Monoclinic InAl5P2As4 from first principles

This crystal was modelled from InAl5P2Sb4 (Cm; itself made from AlSb by substitution) by replacing Sb by As.

Structure relaxed by r2SCAN in the program VASP. Also run on that structure: G0W0@PBEsol (VASP). Relaxed separately: PBEsol (VASP).

Computing times, on virtual CPUs of a shared Intel Xeon server
Method | k-points | One run
r2SCAN (VASP) | 6×3×6 | not given
r2SCAN (GPAW) | 6×3×6 | 18 min on 8 CPUs
PBEsol (VASP) | 6×3×6 | not given
mBJ (VASP) | 6×3×6 | not given
r2SCAN-L (VASP) | 6×3×6 | not given
HSE06 (VASP) | 3×2×3 | not given
HSEsol (VASP) | 3×2×3 | not given
G0W0@PBEsol (VASP) | 4×2×4 | not given
evGW@r2SCAN (VASP) | 3×2×3 | not given
One run is the wall time to compute the 12-atom cell from scratch, at fixed geometry with those k-points, plus any analysis of its bands, orbitals and charges, which differs between methods.

The G0W0@PBEsol gap is rough, as its basis and k-mesh aren't fully converged. The formation energy's elemental references include orthorhombic P.

Method | Band gap (eV) | Formation energy (eV/atom) | Volume per atom (Å³) | Harmonic-mean hole mass (m_e)
r2SCAN | 1.60 | −0.604 | 22.86 | 0.30
G0W0@PBEsol | 1.74 | n/a | n/a | n/a
PBEsol | 1.16 | −0.417 | 22.85 | 0.25

In r2SCAN the gap is indirect; the valence edge is mainly As p. evGW@r2SCAN tends to overestimate gaps. The self-consistent evGW@r2SCAN in the program VASP gives a band gap of 1.95 eV.

At 0 K, the machine-learned potential PET-MAD-S 1.6 finds no imaginary vibration in a supercell of 24 atoms.

The crystal is monoclinic, Cm (No. 8), with a = 17.499 Å, b = 4.011 Å, c = 8.035 Å, β = 103.4°. Its sites are Al 2a (0.9968, 0, 0.001), 2a (0.3398, 0, 0.165), 2a (0.3345, 0, 0.672), 2a (0.9993, 0, 0.499), 2a (0.6637, 0, 0.827); P 2a (0.9192, 0, 0.209), 2a (0.5775, 0, 0.549); In 2a (0.6653, 0, 0.337); As 2a (0.5780, 0, 0.028), 2a (0.2605, 0, 0.378), 2a (0.9163, 0, 0.709), 2a (0.2491, 0, 0.876).